Relaxed structures: RbLaO2

In RbLaO2, every La atom was replaced by Y or Tl. Each began in the structure of RbLaO2, and the atoms and the lattice relaxed within its symmetry.

RbLaO2 (R-3m), relaxed in WC (SIESTA):
{"group": "R-3m", "cell": {"a": 3.722, "c": 19.392}, "sites": [["La", "3b", 0, 0, 0.5], ["O", "6c", 0, 0, 0.2278], ["Rb", "3a", 0, 0, 0]]}

RbYO2 (R-3m), relaxed in PBEsol (VASP):
{"group": "R-3m", "cell": {"a": 3.462, "c": 19.341}, "sites": [["O", "6c", 0, 0, 0.2254], ["Rb", "3a", 0, 0, 0], ["Y", "3b", 0, 0, 0.5]]}

RbYO2 (R-3m), relaxed in LDA (GPAW):
{"group": "R-3m", "cell": {"a": 3.419, "c": 19.072}, "sites": [["O", "6c", 0, 0, 0.2257], ["Rb", "3a", 0, 0, 0], ["Y", "3b", 0, 0, 0.5]]}

RbYO2 (R-3m), relaxed in WC (SIESTA):
{"group": "R-3m", "cell": {"a": 3.47, "c": 19.314}, "sites": [["O", "6c", 0, 0, 0.2256], ["Rb", "3a", 0, 0, 0], ["Y", "3b", 0, 0, 0.5]]}

RbTlO2 (R-3m), relaxed in WC (SIESTA):
{"group": "R-3m", "cell": {"a": 3.51, "c": 18.99}, "sites": [["O", "6c", 0, 0, 0.2294], ["Rb", "3a", 0, 0, 0], ["Tl", "3b", 0, 0, 0.5]]}

RbYO2 (R-3m), held on the lattice of RbLaO2, relaxed in PBEsol (VASP):
{"group": "R-3m", "cell": {"a": 3.711, "c": 19.405}, "sites": [["O", "6c", 0, 0, 0.2221], ["Rb", "3a", 0, 0, 0], ["Y", "3b", 0, 0, 0.5]]}

RbYO2 (R-3m), held on the lattice of RbLaO2, relaxed in LDA (GPAW):
{"group": "R-3m", "cell": {"a": 3.684, "c": 19.082}, "sites": [["O", "6c", 0, 0, 0.2221], ["Rb", "3a", 0, 0, 0], ["Y", "3b", 0, 0, 0.5]]}

RbYO2 (R-3m), held on the lattice of RbLaO2, relaxed in WC (SIESTA):
{"group": "R-3m", "cell": {"a": 3.722, "c": 19.392}, "sites": [["O", "6c", 0, 0, 0.2223], ["Rb", "3a", 0, 0, 0], ["Y", "3b", 0, 0, 0.5]]}
